Relaxed structures: LiAsSe2

In LiAsSe2, every As atom was replaced by P, Sb or Bi. Each began in the structure of LiAsSe2, and the atoms and the lattice relaxed within its symmetry.

LiPSe2 (Cc), relaxed in PBEsol (VASP):
{"group": "Cc", "cell": {"a": 11.997, "b": 5.401, "c": 5.399, "beta": 113.07}, "sites": [["Li", "4a", 0.4991, 0.2287, 0.0025], ["P", "4a", 0.2866, 0.2897, 0.3404], ["Se", "4a", 0.2449, 0.285, 0.7349], ["Se", "4a", 0.4879, 0.2665, 0.4875]]}

LiBiSe2 (P4mm), relaxed in PBEsol (VASP):
{"group": "P4mm", "cell": {"a": 4.086, "c": 5.826}, "sites": [["Bi", "1b", 0.5, 0.5, 0.5491], ["Li", "1a", 0, 0, 0.0085], ["Se", "1a", 0, 0, 0.4793], ["Se", "1b", 0.5, 0.5, 0.0003]]}

LiSbSe2 (Cm), held on the lattice of LiAsSe2, relaxed in PBEsol (VASP):
{"group": "Cm", "cell": {"a": 5.475, "b": 5.38, "c": 5.624, "beta": 93.19}, "sites": [["Li", "2a", 0.2472, 0.5, 0.0026], ["Sb", "2a", 0.2237, 0, 0.5532], ["Se", "2a", 0.2312, 0.5, 0.4773], ["Se", "2a", 0.2512, 0, 0.004]]}
